Relaxed structures: Bi3InS3Se3

Biaxial strain was applied to Bi3InS3Se3 in the (001) plane. Positive strain is tensile. Indices refer to the conventional cell of the ordered crystal (Cm). On the hexagonal axes of the simpler crystal in which In and Bi aren't told apart, (001) is of the type {0001}. The atoms and the rest of the lattice relaxed, so that the only stress is the imposed one.

Bi3InS3Se3 (R3m), -2% biaxial strain in the (001) plane, relaxed in PBE+D3(BJ) (VASP):
{"group": "Cm", "cell": {"a": 6.846, "b": 3.955, "c": 18.982, "beta": 96.89}, "sites": [["Bi", "2a", 0.2012, 0.5, 0.1047], ["Bi", "2a", 0.2972, 0, 0.8917], ["Bi", "2a", 0.3031, 0.5, 0.4087], ["In", "2a", 0.1995, 0, 0.5982], ["S", "2a", 0.0031, 0.5, 0.509], ["S", "2a", 0.1047, 0.5, 0.8135], ["S", "2a", 0.3941, 0, 0.1837], ["Se", "2a", 0.1074, 0, 0.3209], ["Se", "2a", 0.3901, 0.5, 0.6705], ["Se", "2a", 0.4996, 0.5, 0.9991]]}

Bi3InS3Se3 (R3m), -1% biaxial strain in the (001) plane, relaxed in PBE+D3(BJ) (VASP):
{"group": "Cm", "cell": {"a": 6.916, "b": 3.995, "c": 18.79, "beta": 97.02}, "sites": [["Bi", "2a", 0.1969, 0, 0.5914], ["Bi", "2a", 0.2027, 0.5, 0.1085], ["Bi", "2a", 0.2988, 0, 0.895], ["In", "2a", 0.3005, 0.5, 0.4015], ["S", "2a", 0.106, 0.5, 0.8163], ["S", "2a", 0.3951, 0, 0.1864], ["S", "2a", 0.497, 0, 0.4912], ["Se", "2a", 0.0004, 0, 0.0009], ["Se", "2a", 0.11, 0, 0.3297], ["Se", "2a", 0.3925, 0.5, 0.6791]]}

Bi3InS3Se3 (R3m), +1% biaxial strain in the (001) plane, relaxed in PBE+D3(BJ) (VASP):
{"group": "Cm", "cell": {"a": 7.055, "b": 4.076, "c": 18.395, "beta": 97.3}, "sites": [["Bi", "2a", 0.2014, 0.5, 0.1055], ["Bi", "2a", 0.2971, 0, 0.8908], ["Bi", "2a", 0.303, 0.5, 0.4084], ["In", "2a", 0.1999, 0, 0.5993], ["S", "2a", 0.0027, 0.5, 0.5085], ["S", "2a", 0.1051, 0.5, 0.8137], ["S", "2a", 0.3938, 0, 0.1835], ["Se", "2a", 0.1074, 0, 0.3211], ["Se", "2a", 0.3899, 0.5, 0.6703], ["Se", "2a", 0.4996, 0.5, 0.9989]]}

Bi3InS3Se3 (R3m), +2% biaxial strain in the (001) plane, relaxed in PBE+D3(BJ) (VASP):
{"group": "Cm", "cell": {"a": 7.125, "b": 4.116, "c": 18.187, "beta": 97.47}, "sites": [["Bi", "2a", 0.2014, 0.5, 0.1059], ["Bi", "2a", 0.297, 0, 0.8904], ["Bi", "2a", 0.3029, 0.5, 0.4083], ["In", "2a", 0.2, 0, 0.5998], ["S", "2a", 0.0028, 0.5, 0.5083], ["S", "2a", 0.105, 0.5, 0.8136], ["S", "2a", 0.3939, 0, 0.1835], ["Se", "2a", 0.1074, 0, 0.3211], ["Se", "2a", 0.3899, 0.5, 0.6703], ["Se", "2a", 0.4996, 0.5, 0.9989]]}

Bi3InS3Se3 (R3m), +2% biaxial strain in the (001) plane, other dimensions held, relaxed in PBE+D3(BJ) (VASP):
{"group": "Cm", "cell": {"a": 7.125, "b": 4.116, "c": 18.598, "beta": 97.24}, "sites": [["Bi", "2a", 0.1965, 0, 0.5906], ["Bi", "2a", 0.2022, 0.5, 0.1077], ["Bi", "2a", 0.2992, 0, 0.8954], ["In", "2a", 0.3002, 0.5, 0.4019], ["S", "2a", 0.1075, 0.5, 0.8194], ["S", "2a", 0.3935, 0, 0.1831], ["S", "2a", 0.4979, 0, 0.4921], ["Se", "2a", 0.0004, 0, 0.001], ["Se", "2a", 0.1109, 0, 0.3325], ["Se", "2a", 0.3916, 0.5, 0.6763]]}
